Crystal record: TaSn3Se5Te3 (Pm)

TaSn3Se5Te3 was derived from TaW3Se5Te3 (Pm; itself made from WSe2 by substitution) by replacing W by Sn.

The geometry is from PBE+D3(BJ) (GPAW, 550 eV cutoff) under symmetry constraints.

Computing times, on virtual CPUs of a shared server
Method | k-points | One run
PBE+D3(BJ) (GPAW) | 6×10×3 | 3.1 min on 8 CPUs
revTPSS (VASP) | 6×10×3 | not given
One run is the wall time to compute the 12-atom cell from scratch, at fixed geometry with those k-points, plus any analysis of its bands, orbitals and charges, which differs between methods.

The cell's proportions changed by 33% as it relaxed. A machine-learned potential finds that this structure, once disturbed, distorts and gains at least 87 meV per atom. The density of states is a broadened average over interpolated bands, and can be 20% or more from the value at the Fermi level itself.

Method | Formation energy (eV/atom) | Volume per atom (Å³) | Density of states within 0.4 eV of E_F (states/eV per atom)
PBE+D3(BJ) | −0.196 | 27.01 | 0.44

It has no band gap in PBE+D3(BJ).

The crystal is monoclinic (Pm). Its primitive cell in POSCAR format:
TaSn3Se5Te3
1.0
7.144 0 0.2072
0 3.7424 0
0.4532 0 12.1376
Se Te Ta Sn
5 3 1 3
Direct
0.13 0 0.3971
0.3545 0.5 0.611
0.6613 0.5 0.3916
0.9394 0 0.6205
0.6004 0.5 0.1024
0.3416 0.5 0.8912
0.1003 0 0.0989
0.9043 0 0.8996
0.2104 0 0.7414
0.3195 0.5 0.2813
0.6767 0.5 0.7306
0.7616 0 0.2344